Computed properties of TaMoS2Se2 (R3m)

The starting structure is that of MoSe2 (R3m), with 1/2 of the Se replaced by S and 1/2 of the Mo replaced by Ta in one ordered arrangement.

The geometry is from rev-vdW-DF2 (VASP, 500 eV cutoff) under symmetry constraints. Single-point runs followed with the hybrid HSE06+D3(BJ) (VASP).

Computing times, on virtual CPUs of a shared Intel Xeon server
Method | k-points | One run
rev-vdW-DF2 (VASP) | 12×12×12 | not given
r2SCAN+D3(BJ) (VASP) | 12×12×12 | not given
rMS-RPBEl (VASP) | 12×12×12 | not given
HSE06+D3(BJ) (VASP) | 10×10×10 | not given
PBEsol+DMFT (w2dynamics) | 12×12×12 | 9.9 min on 8 CPUs
One run is the wall time to compute the 6-atom cell from scratch, at fixed geometry with those k-points, plus any analysis of its bands, orbitals and charges, which differs between methods. HSE06+D3(BJ) (VASP) takes its exact exchange from every second k-point along each axis. DMFT's k-points and times are for primitive cells, which can have fewer atoms, and one run covers its bands and all the iterations of its loop.

The formation energy's elemental references include the S8 molecule. HSE06+D3(BJ) tends to make a metal's bands too wide and its moments too large, so a GGA is often nearer to measurement. The density of states is a broadened average over interpolated bands, and can be 20% or more from the value at the Fermi level itself.

The crystal is trigonal (R3m). Its primitive cell in extended XYZ format, in Å:
6
Lattice="3.3152 0 0 -1.6576 -2.871 0 0 1.914 -12.3982" pbc="T T T"
S 0 0 -7.826
S 1.658 -0.957 -1.552
Se 0 0 -4.532
Se 1.658 0.957 -10.764
Mo 0 -1.914 -0.053
Ta 1.658 -0.957 -6.28

Formation energy (eV/atom): rev-vdW-DF2 gives −0.919
Volume per atom (Å³): rev-vdW-DF2 gives 19.67
Density of states at E_F (states/eV per atom): rev-vdW-DF2 gives 0.45, HSE06+D3(BJ) gives 0.27

It has no band gap in rev-vdW-DF2, and the states at the Fermi level are mainly Ta d. It has none in HSE06+D3(BJ) either. Dynamical mean-field theory (PBEsol+DMFT in w2dynamics; U = 3.2 eV and J = 0.53 eV on Mo d; a static U of 3 eV on S p and 3 eV on Se p) describes the paramagnet at 600 K. Such results depend on U and J, and some true Mott insulators stay metals. The paramagnet is a Fermi liquid. It has a mass enhancement of 1.0 and no large unscreened d moment.